Relaxed structures: Pb2STe

Films of Pb2STe with (11-20) faces were cut to different thicknesses. Each has the bulk's composition, and bare surfaces. Indices refer to the conventional cell of the ordered crystal (R-3m). On the cubic axes of the simpler crystal in which S and Te aren't told apart, (11-20) is of the type {110}. The in-plane lattice was held at the bulk's, and all atoms relaxed.

The (11-20) surface of Pb2STe (R-3m), 4.4 Å film, relaxed in PBEsol (GPAW):
8
Lattice="7.5316 -0.0007 0 -2.5181 7.1113 0 0 0 15.1814" pbc="T T F"
Te -1.259 3.556 6.46
Pb 1.382 1.684 6.635
Pb 3.631 5.427 6.635
S 3.766 0 6.971
S 2.507 3.555 8.21
Pb 4.89 1.871 8.547
Pb 0.123 5.239 8.547
Te 0 0 8.721

The (11-20) surface of Pb2STe (R-3m), 6.5 Å film, relaxed in PBEsol (GPAW):
12
Lattice="7.5316 -0.0007 0 -2.5181 7.1113 0 0 0 17.3629" pbc="T T F"
Te -1.259 3.556 6.381
Pb 1.547 1.796 6.644
Pb 3.466 5.314 6.644
S 3.766 0 6.794
Te 0 0 8.681
Pb 4.985 1.829 8.681
S 2.507 3.555 8.681
Pb 0.028 5.282 8.681
S 3.766 0 10.569
Pb 1.547 1.796 10.719
Pb 3.466 5.314 10.719
Te -1.259 3.556 10.982

The (11-20) surface of Pb2STe (R-3m), 8.7 Å film, relaxed in PBEsol (GPAW):
16
Lattice="7.5316 -0.0007 0 -2.5181 7.1113 0 0 0 19.5443" pbc="T T F"
Te -1.259 3.556 6.382
Pb 1.47 1.802 6.595
Pb 3.543 5.308 6.595
S 3.766 0 6.739
S 2.507 3.555 8.41
Te 0 0 8.525
Pb 4.898 1.806 8.454
Pb 0.116 5.304 8.454
Te -1.259 3.556 11.019
S 3.766 0 11.134
Pb 1.375 1.749 11.09
Pb 3.639 5.362 11.09
S 2.507 3.555 12.805
Pb 4.802 1.752 12.95
Pb 0.211 5.358 12.95
Te 0 0 13.162
